Relaxed structures from a DFT study of Pb on Si's site in Si3N4 (P63/m)

They can include metastable forms and reference structures, such as a clean host or a free molecule. Learned potentials proposed many of the starting structures, and made any amorphous part.

A periodic cell (N96PbSi71, charge -2), relaxed in r2SCAN:
168
Lattice="0 13.1731 0 11.4083 6.5866 0 -3.8028 6.5866 -11.6244" pbc="T T T"
N -2.117 8.668 -10.897
N 1.024 11.001 -10.899
N 3.774 10.957 -10.898
Si -2.272 11.61 -10.898
Si 5.337 11.659 -10.9
Si 2.411 12.023 -10.899
N -2.303 13.406 -10.9
N 4.984 13.375 -10.9
Pb 7.514 13.907 -10.899
N 1.311 15.113 -10.9
Si -0.248 15.854 -10.899
N -2.753 17.556 -10.898
N 0.008 17.562 -10.9
N 4.776 17.609 -10.901
N 7.614 17.651 -10.896
Si 1.595 18.243 -10.899
Si 6.269 18.548 -10.9
Si -1.349 18.613 -10.897
N 1.423 19.968 -10.898
N 5.207 21.751 -10.9
Si 3.618 22.414 -10.899
N 6.219 11.227 -9.454
Si -2.417 14.319 -9.458
Si 4.003 17.091 -9.458
Si 7.809 23.665 -9.451
N -1.366 6.395 -9.437
Si -1.47 8.168 -9.446
N 0.113 8.808 -9.37
Si 0.221 10.527 -9.437
N -1.348 11.221 -9.436
N 2.357 12.964 -9.438
Si 5.053 14.338 -9.393
Si 2.147 14.687 -9.443
N -1.04 15.38 -9.43
N 3.707 15.39 -9.436
N 2.408 17.794 -9.44
N 6.14 19.554 -9.439
Si 1.432 20.907 -9.435
Si 6.014 21.259 -9.444
N 2.84 21.896 -9.448
N 7.602 21.953 -9.441
N 6.471 15.21 -9.32
Si 7.372 15.809 -8.055
Si -1.387 5.441 -7.991
N -2.4 8.566 -8.012
Si 3.6 9.244 -7.99
N 1.022 11.01 -7.972
N 3.784 10.955 -7.996
N 8.609 11.013 -7.997
Si -2.23 11.633 -8.014
Si 5.364 11.645 -7.988
Si 2.419 12.021 -7.982
N 5.064 13.333 -7.954
N -2.407 13.372 -7.998
N 1.339 15.131 -7.977
Si -0.231 15.857 -7.98
N 7.59 17.54 -7.974
N -0.01 17.569 -7.978
N 4.801 17.582 -7.994
Si 1.585 18.233 -7.986
Si 6.219 18.587 -8.012
N 1.425 19.956 -7.982
N 5.19 21.744 -7.986
N -1.417 6.382 -6.534
Si 1.373 7.738 -6.535
Si -1.603 8.111 -6.55
N 2.782 8.75 -6.541
N -0.003 8.78 -6.522
Si 0.198 10.5 -6.537
Si 7.806 10.499 -6.542
N -1.385 11.202 -6.541
N 6.22 11.204 -6.543
N 2.375 12.968 -6.528
Si 5.181 14.322 -6.538
Si 2.203 14.693 -6.533
N 6.601 15.316 -6.53
N -1.036 15.351 -6.534
N 3.795 15.366 -6.537
Si 4.005 17.079 -6.546
N 2.416 17.777 -6.533
N 6.187 19.545 -6.546
Si 8.978 20.906 -6.549
Si 6.013 21.268 -6.542
N 7.6 21.955 -6.541
N -0.013 4.385 -5.09
Si 1.58 5.056 -5.079
Si -1.389 5.428 -5.082
N 1.402 6.784 -5.085
N 5.169 8.553 -5.093
Si 3.585 9.257 -5.092
N 1.007 10.998 -5.079
N 3.79 10.975 -5.093
N 8.61 11 -5.089
Si 5.383 11.654 -5.088
Si 2.408 12.019 -5.082
N 5.2 13.374 -5.077
N 1.37 15.145 -5.083
N 8.983 15.143 -5.085
Si -0.222 15.837 -5.074
Si 7.392 15.834 -5.094
N 4.811 17.58 -5.093
N 7.596 17.556 -5.076
Si 9.185 18.238 -5.093
Si 6.215 18.596 -5.096
N 9 19.96 -5.099
N 2.418 4.614 -3.63
N 6.178 6.378 -3.648
Si 1.372 7.731 -3.628
Si 6.005 8.101 -3.639
N -0.002 8.781 -3.631
N 2.767 8.765 -3.645
N 7.595 8.78 -3.644
Si 0.199 10.499 -3.628
Si 7.807 10.493 -3.633
N 6.216 11.189 -3.64
N 2.383 12.97 -3.633
N 9.992 12.96 -3.631
Si 5.18 14.328 -3.633
Si 2.198 14.701 -3.62
Si 9.818 14.684 -3.636
N -1.01 15.319 -3.639
N 6.59 15.335 -3.631
N 3.798 15.366 -3.647
Si 4.003 17.086 -3.636
N 10.025 17.792 -3.633
Si 8.981 20.908 -3.639
N -0.016 4.368 -2.196
Si 1.573 5.045 -2.159
Si 6.223 5.432 -2.193
N 1.4 6.785 -2.179
N 5.14 8.542 -2.198
Si 3.571 9.27 -2.193
N 1.004 11.012 -2.174
N 3.792 10.982 -2.199
N 8.602 10.996 -2.185
Si 5.387 11.649 -2.186
Si 2.415 12.028 -2.178
Si 10.021 12.002 -2.165
N 5.227 13.37 -2.187
N 1.4 15.152 -2.156
N 8.995 15.158 -2.19
Si 7.405 15.831 -2.186
N 7.588 17.542 -2.174
N 4.825 17.597 -2.201
Si 9.167 18.232 -2.188
N 8.867 19.921 -2.222
Si -0.236 2.637 -2.115
Si 8.855 7.751 -0.783
N 10.271 8.627 -0.849
N 3.915 15.395 -0.8
Si 4.024 3.941 -0.737
N 2.454 4.634 -0.736
N 6.16 6.377 -0.736
Si 1.385 7.733 -0.718
Si 5.948 8.099 -0.731
N -0.004 8.78 -0.732
N 2.763 8.794 -0.745
N 7.507 8.803 -0.743
Si 0.203 10.492 -0.72
Si 7.805 10.504 -0.719
N 6.21 11.207 -0.734
N 2.437 12.981 -0.733
N 9.944 12.967 -0.738
Si 5.235 14.321 -0.735
Si 9.817 14.672 -0.732
Si 2.332 14.755 -0.723
N 6.644 15.309 -0.726
N 10.022 17.814 -0.72

A periodic cell (N96PbSi71, charge -4), relaxed in r2SCAN:
168
Lattice="0 13.1731 0 11.4083 6.5866 0 -3.8028 6.5866 -11.6244" pbc="T T T"
Si -0.07 15.829 -11.118
Pb 7.502 13.908 -10.981
N -2.123 8.666 -10.891
N 1.026 11.023 -10.893
N 3.765 10.98 -10.903
Si -2.28 11.616 -10.903
Si 5.329 11.672 -10.905
Si 2.406 12.082 -10.914
N -2.355 13.392 -10.901
N 4.97 13.392 -10.903
N -2.767 17.576 -10.904
N 0.034 17.582 -10.887
N 4.787 17.593 -10.896
N 7.613 17.627 -10.92
Si 1.6 18.27 -10.899
Si 6.272 18.531 -10.91
Si -1.331 18.593 -10.895
N 1.426 19.998 -10.886
N 5.168 21.737 -10.9
Si 3.598 22.442 -10.89
N 1.335 14.966 -10.691
N 6.222 11.232 -9.461
Si -2.36 14.354 -9.483
N -1.002 15.402 -9.49
Si 4.005 17.081 -9.458
N 6.15 19.542 -9.455
Si 6.027 21.249 -9.472
N 7.609 21.952 -9.458
Si 7.82 23.662 -9.462
N -1.372 6.391 -9.436
Si -1.475 8.156 -9.448
N 0.103 8.816 -9.365
Si 0.228 10.535 -9.436
N -1.345 11.224 -9.444
N 2.433 12.917 -9.381
Si 5.073 14.332 -9.387
N 3.735 15.382 -9.377
N 2.428 17.814 -9.439
Si 1.429 20.922 -9.422
N 2.829 21.919 -9.431
Si 2.195 14.626 -9.329
N 6.506 15.179 -9.329
Si 7.391 15.796 -8.064
Si -1.372 5.427 -7.999
N -2.385 8.56 -8.005
Si 3.615 9.226 -7.969
N 3.815 10.928 -7.963
N 1.033 11 -7.962
Si -2.218 11.642 -8.022
Si 5.382 11.636 -7.983
Si 2.45 11.984 -7.95
N -2.383 13.377 -8.016
Si -0.215 15.838 -8.037
N 7.605 17.529 -7.993
N 0.006 17.563 -7.976
N 4.814 17.57 -7.994
Si 1.592 18.235 -7.987
Si 6.233 18.573 -8.032
N 1.431 19.963 -7.973
N 5.2 21.718 -8.019
N 8.613 24.187 -8.002
N 5.088 13.324 -7.946
N 1.361 15.117 -7.902
N -1.017 15.358 -6.551
N 6.215 19.524 -6.571
Si 9.007 20.907 -6.57
Si 6.033 21.25 -6.589
N 7.619 21.944 -6.572
N -1.403 6.373 -6.54
Si 1.394 7.74 -6.515
Si -1.586 8.101 -6.548
N 2.801 8.743 -6.519
N 0.009 8.775 -6.513
Si 0.21 10.494 -6.529
Si 7.822 10.488 -6.548
N -1.373 11.196 -6.549
N 6.24 11.2 -6.536
N 2.403 12.946 -6.499
Si 5.192 14.313 -6.533
Si 2.216 14.673 -6.486
N 6.614 15.304 -6.539
N 3.808 15.355 -6.511
Si 4.011 17.07 -6.547
N 2.429 17.785 -6.531
N 5.197 8.538 -5.169
N 0.002 4.385 -5.091
Si 1.59 5.071 -5.075
Si -1.378 5.424 -5.086
N 1.411 6.794 -5.066
N 1.009 10.998 -5.069
N 3.81 10.959 -5.079
N 8.626 10.995 -5.096
Si 5.394 11.643 -5.079
Si 2.429 11.998 -5.054
N 5.211 13.37 -5.071
N 1.378 15.136 -5.053
N 8.994 15.125 -5.086
Si -0.209 15.836 -5.088
Si 7.406 15.818 -5.103
N 7.623 17.529 -5.109
N 4.821 17.568 -5.099
Si 9.201 18.232 -5.1
Si 6.242 18.561 -5.124
N 9.029 19.953 -5.117
Si 3.603 9.228 -5.027
Si 6.058 8.041 -3.755
N 7.628 8.772 -3.707
N -0.994 15.312 -3.651
N 6.251 19.504 -3.704
Si 9 20.904 -3.654
N 2.423 4.62 -3.629
Si 1.429 7.766 -3.599
N 0.004 8.78 -3.621
N 2.806 8.775 -3.585
Si 0.209 10.495 -3.613
Si 7.815 10.483 -3.638
N 6.24 11.207 -3.634
N 2.388 12.964 -3.615
N 9.989 12.954 -3.636
Si 5.176 14.338 -3.634
Si 2.194 14.691 -3.591
Si 9.829 14.679 -3.633
N 3.792 15.372 -3.634
N 6.581 15.353 -3.644
Si 4.009 17.093 -3.633
N 10.025 17.792 -3.63
N 5.182 8.413 -2.412
N -0.02 4.36 -2.201
Si 1.564 5.052 -2.161
Si 6.217 5.489 -2.178
N 1.346 6.773 -2.177
N 0.993 11.029 -2.163
N 3.82 11.001 -2.198
N 8.611 10.986 -2.193
Si 5.394 11.673 -2.178
Si 2.437 12.003 -2.163
Si 10.02 11.996 -2.173
N 5.233 13.399 -2.188
N 8.959 15.146 -2.207
Si 7.386 15.858 -2.191
N 4.827 17.616 -2.205
N 7.578 17.562 -2.17
Si 9.159 18.245 -2.186
N 8.851 19.933 -2.229
Si -0.26 2.635 -2.114
N 1.384 15.144 -2.133
Si 3.766 9.25 -1.944
N 10.192 8.65 -0.873
Si 8.746 7.786 -0.791
N 3.911 15.415 -0.793
Si 4.028 3.966 -0.736
N 2.45 4.64 -0.739
N 6.116 6.446 -0.738
Si 1.295 7.727 -0.716
Si 5.712 8.303 -0.734
N -0.09 8.778 -0.733
N 2.578 8.813 -0.743
N 7.409 8.853 -0.744
Si 0.199 10.479 -0.719
Si 7.796 10.517 -0.721
N 6.256 11.311 -0.73
N 2.446 12.982 -0.725
N 9.922 12.958 -0.743
Si 5.232 14.339 -0.73
Si 9.758 14.664 -0.739
Si 2.337 14.751 -0.711
N 6.631 15.337 -0.725
N 10.014 17.822 -0.722

A periodic cell (N96PbSi71, charge -1, atomic moments summing to 0.7 μB), relaxed in r2SCAN:
168
Lattice="0 13.1731 0 11.4083 6.5866 0 -3.8028 6.5866 -11.6244" pbc="T T T"
N -2.126 8.671 -10.894
N 1.024 11.003 -10.897
N 3.774 10.951 -10.898
Si -2.187 11.652 -10.896
Si 5.336 11.651 -10.898
Si 2.417 12.022 -10.898
N -2.317 13.406 -10.897
N 4.988 13.368 -10.898
Pb 7.525 13.881 -10.896
N 1.314 15.108 -10.898
Si -0.241 15.852 -10.895
N -2.749 17.551 -10.896
N 0.011 17.558 -10.895
N 4.777 17.6 -10.899
N 7.62 17.645 -10.894
Si 1.596 18.242 -10.897
Si -1.345 18.609 -10.894
Si 6.198 18.588 -10.899
N 1.425 19.965 -10.897
N 5.203 21.739 -10.898
Si 3.613 22.41 -10.899
N 6.219 11.219 -9.454
N -1.365 6.391 -9.435
Si -1.471 8.161 -9.447
N 0.11 8.804 -9.371
Si 0.235 10.516 -9.434
N -1.345 11.223 -9.436
N 2.361 12.959 -9.437
Si -2.413 14.329 -9.445
Si 5.054 14.332 -9.394
Si 2.147 14.68 -9.44
N -1.034 15.374 -9.427
N 3.708 15.384 -9.437
Si 3.994 17.081 -9.449
N 2.411 17.794 -9.438
N 6.164 19.549 -9.443
Si 1.432 20.902 -9.434
Si 6.018 21.269 -9.443
N 2.838 21.894 -9.447
N 7.605 21.952 -9.442
Si 7.812 23.667 -9.449
N 6.472 15.212 -9.335
Si 7.375 15.789 -8.064
N 7.595 17.54 -8.068
Si -1.385 5.437 -7.988
N -2.396 8.564 -8.011
Si 3.6 9.24 -7.989
N 1.02 11.01 -7.971
N 3.787 10.95 -7.996
Si -2.219 11.642 -8.005
Si 5.366 11.641 -7.987
Si 2.423 12.018 -7.979
N 5.074 13.332 -7.956
N -2.404 13.373 -7.994
N 1.342 15.127 -7.974
Si -0.225 15.854 -7.974
N -0.009 17.566 -7.972
N 4.8 17.582 -7.993
Si 1.585 18.232 -7.983
Si 6.212 18.584 -8.006
N 1.425 19.953 -7.981
N 5.189 21.728 -7.988
N 8.611 24.182 -7.995
N -1.412 6.377 -6.53
Si 1.376 7.735 -6.534
Si -1.599 8.106 -6.547
N 2.784 8.747 -6.54
N -0.001 8.777 -6.522
Si 0.201 10.495 -6.535
Si 7.807 10.497 -6.54
N -1.389 11.195 -6.542
N 6.221 11.197 -6.542
N 2.379 12.964 -6.527
Si 5.184 14.321 -6.54
Si 2.206 14.688 -6.53
N 6.603 15.324 -6.539
N -1.032 15.352 -6.527
N 3.798 15.364 -6.537
Si 4.003 17.077 -6.54
N 2.415 17.775 -6.529
N 6.197 19.538 -6.55
Si 8.983 20.908 -6.54
Si 6.017 21.265 -6.54
N 7.603 21.951 -6.541
N -0.01 4.382 -5.061
Si 1.582 5.056 -5.076
Si -1.389 5.424 -5.08
N 1.405 6.782 -5.082
N 5.172 8.546 -5.093
Si 3.588 9.255 -5.09
N 1.006 10.996 -5.079
N 3.793 10.972 -5.09
N 8.612 10.998 -5.086
Si 5.385 11.652 -5.088
Si 2.411 12.016 -5.08
N 5.208 13.374 -5.08
N 1.373 15.142 -5.079
N 8.985 15.135 -5.083
Si -0.216 15.833 -5.067
Si 7.395 15.83 -5.097
N 4.809 17.581 -5.089
N 7.599 17.553 -5.102
Si 9.188 18.237 -5.09
Si 6.216 18.593 -5.095
N 9.008 19.959 -5.092
N 2.415 4.609 -3.624
N 6.185 6.374 -3.648
Si 1.375 7.733 -3.63
Si 6.007 8.097 -3.638
N -0.001 8.778 -3.627
N 2.77 8.762 -3.642
N 7.598 8.777 -3.64
Si 0.201 10.497 -3.627
Si 7.805 10.491 -3.634
N 6.217 11.186 -3.639
N 2.386 12.966 -3.63
N 10.001 12.953 -3.623
Si 5.183 14.325 -3.634
Si 2.202 14.695 -3.618
Si 9.821 14.68 -3.635
N -1.006 15.326 -3.626
N 6.591 15.337 -3.635
N 3.801 15.364 -3.643
Si 4.005 17.081 -3.634
N 10.024 17.785 -3.632
Si 8.986 20.908 -3.632
Si 1.583 5.053 -2.161
Si 6.226 5.43 -2.192
N 1.402 6.785 -2.176
N 5.143 8.537 -2.197
Si 3.576 9.266 -2.192
N 1.005 11.009 -2.172
N 3.794 10.978 -2.193
N 8.603 10.995 -2.182
Si 5.387 11.647 -2.186
Si 2.417 12.024 -2.176
Si 10.014 11.999 -2.166
N 5.229 13.368 -2.187
N 8.994 15.143 -2.186
N 1.404 15.151 -2.152
Si 7.404 15.827 -2.187
N 7.59 17.538 -2.179
N 4.822 17.598 -2.197
Si 9.169 18.228 -2.187
N 8.877 19.919 -2.216
Si -0.232 2.617 -2.101
N -0.012 4.368 -2.097
Si 8.856 7.746 -0.777
N 10.273 8.629 -0.829
N 3.912 15.391 -0.794
Si 4.038 3.929 -0.735
N 2.457 4.636 -0.731
N 6.165 6.373 -0.735
Si 1.389 7.742 -0.724
Si 5.949 8.093 -0.73
N -0.001 8.778 -0.727
N 2.768 8.787 -0.74
N 7.51 8.797 -0.739
Si 0.206 10.494 -0.719
Si 7.797 10.494 -0.725
N 6.213 11.206 -0.731
N 2.436 12.977 -0.729
N 9.964 12.963 -0.729
Si 5.235 14.316 -0.735
Si 2.33 14.748 -0.717
Si 9.82 14.683 -0.73
N 6.641 15.308 -0.727
N 10.021 17.806 -0.718

A periodic cell (N96PbSi71, charge -4), relaxed in r2SCAN:
168
Lattice="0 13.1731 0 11.4083 6.5866 0 -3.8028 6.5866 -11.6244" pbc="T T T"
Si 1.664 18.2 -10.96
N -2.19 8.647 -10.903
N 3.746 10.919 -10.893
N 1.017 10.97 -10.895
Si -2.253 11.63 -10.907
Si 5.309 11.618 -10.853
Si 2.404 12.009 -10.894
N -2.28 13.423 -10.902
Pb 7.486 13.701 -10.906
N 1.307 15.089 -10.892
Si -0.231 15.859 -10.901
N -2.722 17.511 -10.896
N 0.034 17.557 -10.906
N 4.812 17.618 -10.89
N 7.638 17.684 -10.913
Si -1.327 18.609 -10.886
Si 6.279 18.557 -10.9
N 1.436 19.947 -10.913
N 5.19 21.736 -10.899
Si 3.593 22.386 -10.9
N 4.908 13.292 -10.783
Si -1.534 8.122 -9.472
Si -2.41 14.324 -9.455
Si 4.019 17.079 -9.481
Si 1.393 20.881 -9.45
Si 7.808 23.666 -9.451
N 0.069 8.785 -9.382
Si 0.207 10.497 -9.438
N 6.176 11.116 -9.421
N -1.346 11.229 -9.437
N 2.32 12.948 -9.427
Si 5.05 14.319 -9.374
Si 2.149 14.677 -9.444
N -1.034 15.381 -9.429
N 3.7 15.38 -9.405
N 2.423 17.789 -9.447
N -1.241 19.547 -9.423
N 6.155 19.563 -9.433
Si 6.012 21.265 -9.441
N 2.813 21.875 -9.443
N 7.605 21.947 -9.439
N 6.417 15.264 -9.348
Si 7.348 15.803 -8.091
Si -1.358 5.434 -7.998
N -2.422 8.555 -8.021
Si 3.586 9.24 -7.997
N 1.01 10.987 -7.968
N 3.765 10.952 -7.991
Si -2.236 11.631 -8.016
Si 5.352 11.63 -7.981
Si 2.397 12.013 -7.979
N -2.399 13.374 -7.992
N 1.339 15.121 -7.972
Si -0.224 15.85 -7.985
N 7.586 17.54 -7.978
N 0.008 17.552 -7.969
N 4.797 17.594 -7.993
Si 1.599 18.23 -8.005
Si 6.217 18.588 -8.014
N 1.433 19.953 -7.978
N 5.174 21.732 -7.979
N 8.618 24.191 -8.004
N 5.075 13.32 -7.926
N -1.407 6.392 -6.552
Si -1.615 8.117 -6.568
Si 7.803 10.512 -6.554
Si 4.01 17.082 -6.553
Si 1.371 7.738 -6.54
N -0.009 8.781 -6.522
N 2.78 8.751 -6.537
Si 0.187 10.5 -6.532
N -1.39 11.213 -6.534
N 6.208 11.194 -6.534
N 2.361 12.969 -6.526
Si 5.187 14.323 -6.533
Si 2.208 14.697 -6.533
N 6.597 15.324 -6.534
N -1.037 15.357 -6.542
N 3.8 15.367 -6.526
N 2.423 17.784 -6.536
N 6.189 19.549 -6.541
Si 8.978 20.914 -6.542
Si 6.01 21.272 -6.538
N 7.597 21.963 -6.543
N -0.007 4.403 -5.115
Si 1.587 5.07 -5.087
Si -1.387 5.447 -5.101
N 1.411 6.799 -5.082
N 5.174 8.556 -5.084
Si 3.591 9.267 -5.092
N 0.998 11.008 -5.077
N 3.775 10.986 -5.101
N 8.604 11.031 -5.116
Si 5.369 11.66 -5.084
Si 2.397 12.031 -5.075
N 5.194 13.381 -5.071
N 1.37 15.155 -5.088
N 8.98 15.165 -5.1
Si 7.384 15.847 -5.104
Si -0.217 15.857 -5.095
N 4.818 17.579 -5.093
N 7.596 17.568 -5.071
Si 9.183 18.256 -5.08
Si 6.217 18.607 -5.088
N 9.01 19.981 -5.083
N 6.195 11.18 -3.661
N 10.019 13.014 -3.678
Si 9.822 14.721 -3.654
N -1 15.361 -3.671
N 2.436 4.638 -3.641
N 6.187 6.389 -3.639
Si 1.384 7.755 -3.63
Si 6.026 8.121 -3.621
N 0.009 8.801 -3.635
N 2.781 8.78 -3.644
N 7.612 8.812 -3.633
Si 0.2 10.515 -3.618
Si 7.801 10.543 -3.646
N 2.36 12.98 -3.623
Si 5.167 14.323 -3.621
Si 2.156 14.715 -3.599
N 6.58 15.346 -3.636
N 3.774 15.365 -3.632
Si 4.006 17.081 -3.639
N 10.02 17.782 -3.63
Si 9.003 20.941 -3.605
N 0.007 4.48 -2.269
N 8.564 11.164 -2.27
Si 1.598 5.091 -2.172
Si 6.22 5.435 -2.181
N 1.433 6.823 -2.182
N 5.157 8.536 -2.184
Si 3.597 9.278 -2.186
N 1.003 11.019 -2.166
N 3.806 10.987 -2.206
Si 2.429 12.027 -2.167
Si 10.015 12.078 -2.206
N 5.226 13.357 -2.19
N 8.993 15.17 -2.2
Si 7.399 15.845 -2.186
N 4.834 17.575 -2.206
N 7.597 17.558 -2.175
Si 9.186 18.251 -2.167
N 8.982 19.941 -2.209
Si -0.309 2.789 -2.139
Si 5.444 11.617 -2.144
N 1.317 15.187 -2.147
N 9.829 9.262 -1.047
Si 8.239 10.237 -0.784
N 6.278 11.125 -0.75
N 3.873 15.377 -0.804
Si 4.022 3.92 -0.739
N 2.468 4.653 -0.749
N 6.121 6.35 -0.727
Si 9.127 7.732 -0.701
Si 1.4 7.755 -0.716
Si 5.996 8.09 -0.711
N 7.567 8.659 -0.679
N -0.004 8.782 -0.734
N 2.773 8.807 -0.747
Si 0.203 10.493 -0.709
N 2.425 12.98 -0.727
N 9.969 12.991 -0.744
Si 5.21 14.304 -0.74
Si 9.813 14.684 -0.734
Si 2.259 14.756 -0.718
N 6.621 15.306 -0.738
N 10.004 17.776 -0.69

A periodic cell (N48PbSi35), relaxed in HSE06:
84
Lattice="3.8028 -6.5866 5.8122 -7.6055 0 5.8122 -3.8028 -6.5866 -5.8122" pbc="T T T"
N -2.786 -8.755 -2.174
N -2.398 -4.576 -2.188
N -6.277 -6.442 -2.126
Si -4.015 -3.95 -2.082
N -1.153 -11.116 -1.008
Si -3.585 -9.279 -0.727
N -5.162 -8.562 -0.711
N -8.985 -6.812 -0.743
N -1.473 -6.743 -0.743
Si -6.205 -5.458 -0.703
Si -1.582 -5.021 -0.728
N -1.377 -1.955 -0.743
N -4.787 -4.466 -0.645
Pb -0.313 -10.476 0.727
N -7.597 -8.781 0.72
N -2.737 -8.799 0.73
N 0.04 -8.479 0.736
Si -6.007 -8.116 0.737
Si -8.972 -7.731 0.728
Si -1.424 -7.632 0.729
N -2.392 -4.568 0.739
N -3.796 -2.196 0.722
Si -2.205 -1.52 0.722
N -6.194 -6.397 0.751
Si -3.99 -3.912 0.765
Si -2.524 -12.089 2.238
Si -5.422 -11.663 2.166
N -3.842 -10.988 2.163
Si -3.59 -9.279 2.187
N -5.17 -8.562 2.187
N -8.979 -6.81 2.202
N -1.488 -6.747 2.201
Si -6.194 -5.446 2.194
Si 1.382 -5.411 2.163
Si -9.122 -5.084 2.203
Si -1.583 -5.026 2.197
N -7.548 -4.39 2.22
N -4.793 -4.435 2.192
N 0.01 -4.368 2.187
Si -7.375 -2.676 2.182
Si 0.22 -2.653 2.178
N -1.368 -1.957 2.181
N -1.146 -11.129 2.458
Si -7.815 -10.515 3.54
N -6.225 -11.21 3.628
N -2.785 -8.76 3.629
N -0.025 -8.821 3.617
Si -6.008 -8.117 3.646
Si 1.57 -8.144 3.602
Si -1.387 -7.741 3.622
N -6.188 -6.392 3.645
N 1.302 -6.436 3.564
N -2.419 -4.586 3.644
Si -4.004 -3.908 3.625
N -6.577 -2.161 3.631
N -3.798 -2.211 3.61
Si -2.21 -1.553 3.647
Si -5.164 -1.162 3.622
N -7.603 -8.801 3.666
Si -8.984 -7.745 3.65
N -3.749 -10.981 5.047
Si 1.279 -5.503 5.021
Si -5.325 -11.678 5.055
Si -3.574 -9.269 5.082
N -5.154 -8.555 5.09
N -1.409 -6.799 5.081
Si -6.213 -5.398 5.066
Si -1.614 -5.074 5.088
N -7.594 -4.366 5.09
N -4.822 -4.381 5.053
N -0.036 -4.4 5.092
Si -7.389 -2.648 5.081
N -6.025 -11.268 6.535
N -2.771 -8.771 6.536
Si -5.944 -8.01 6.532
Si -1.375 -7.748 6.532
N 1.394 -6.378 6.535
N -6.11 -6.304 6.516
N -2.453 -4.635 6.529
Si -4.016 -3.903 6.497
N -6.586 -2.146 6.537
N -4.823 -4.399 7.925
N -5.155 -8.552 7.977
N -1.4 -6.796 7.981

A periodic cell (N48PbSi35, charge -1, net moment 1 μB), relaxed in HSE06:
84
Lattice="3.8028 -6.5866 5.8122 -7.6055 0 5.8122 -3.8028 -6.5866 -5.8122" pbc="T T T"
N -2.804 -8.721 -2.184
N -6.311 -6.408 -2.15
N -2.375 -4.572 -2.209
N -1.137 -11.112 -0.826
Si -3.606 -9.236 -0.728
N -5.192 -8.527 -0.731
N -8.97 -6.755 -0.72
N -1.44 -6.759 -0.731
Si -6.163 -5.42 -0.739
Si -1.586 -5.034 -0.741
N -4.742 -4.445 -0.732
N -1.386 -1.93 -0.726
Pb -0.076 -12.43 0.719
N -7.591 -8.763 0.739
N -2.827 -8.711 0.722
N 0.015 -8.664 0.728
Si -6.008 -8.077 0.731
Si -8.947 -7.712 0.734
Si -1.411 -7.715 0.722
N -6.177 -6.354 0.733
N -2.392 -4.57 0.723
Si -3.988 -3.915 0.709
N -3.826 -2.196 0.703
Si -2.262 -1.502 0.719
Si -2.546 -11.993 2.228
Si -5.453 -11.628 2.195
N -3.885 -10.932 2.177
Si -3.607 -9.234 2.176
N -5.198 -8.53 2.189
N -8.959 -6.764 2.196
N -1.444 -6.762 2.172
Si -6.166 -5.418 2.19
Si 1.399 -5.405 2.181
Si -9.061 -4.992 2.176
Si -1.581 -5.041 2.177
N -4.769 -4.415 2.167
N 0.007 -4.365 2.182
Si 0.212 -2.654 2.175
Si -7.365 -2.624 2.191
N -1.384 -1.935 2.165
N -1.119 -11.128 2.285
N -7.485 -4.337 2.252
Si -0.215 -10.543 3.552
N -0.019 -8.801 3.55
N -2.791 -8.715 3.615
Si 1.564 -8.106 3.61
Si -8.989 -7.721 3.645
Si -1.377 -7.725 3.608
N -6.177 -6.366 3.643
N 1.273 -6.407 3.592
N -2.436 -4.595 3.624
Si -4.01 -3.892 3.623
N -3.815 -2.188 3.61
Si -2.233 -1.51 3.632
Si -5.17 -1.115 3.643
N -6.222 -11.18 3.674
Si -7.844 -10.518 3.719
N -7.616 -8.773 3.732
Si -6.02 -8.095 3.653
N -6.585 -2.115 3.655
N -3.685 -10.925 5.024
Si 1.253 -5.412 5.032
Si -5.265 -11.574 5.095
Si -3.563 -9.216 5.078
N -5.15 -8.523 5.084
N -1.425 -6.778 5.07
Si -6.208 -5.399 5.088
Si -1.64 -5.054 5.087
N -7.597 -4.364 5.095
N -4.823 -4.362 5.071
N -0.082 -4.347 5.074
Si -7.392 -2.649 5.092
N -5.924 -11.074 6.545
N -2.776 -8.719 6.541
Si -5.983 -8.071 6.539
Si -1.376 -7.707 6.535
N 1.192 -6.37 6.537
N -6.111 -6.324 6.533
N -2.474 -4.623 6.539
Si -4.035 -3.889 6.549
N -6.548 -2.181 6.542
N -5.147 -8.51 7.999
N -1.429 -6.767 7.995
N -4.811 -4.375 8.007
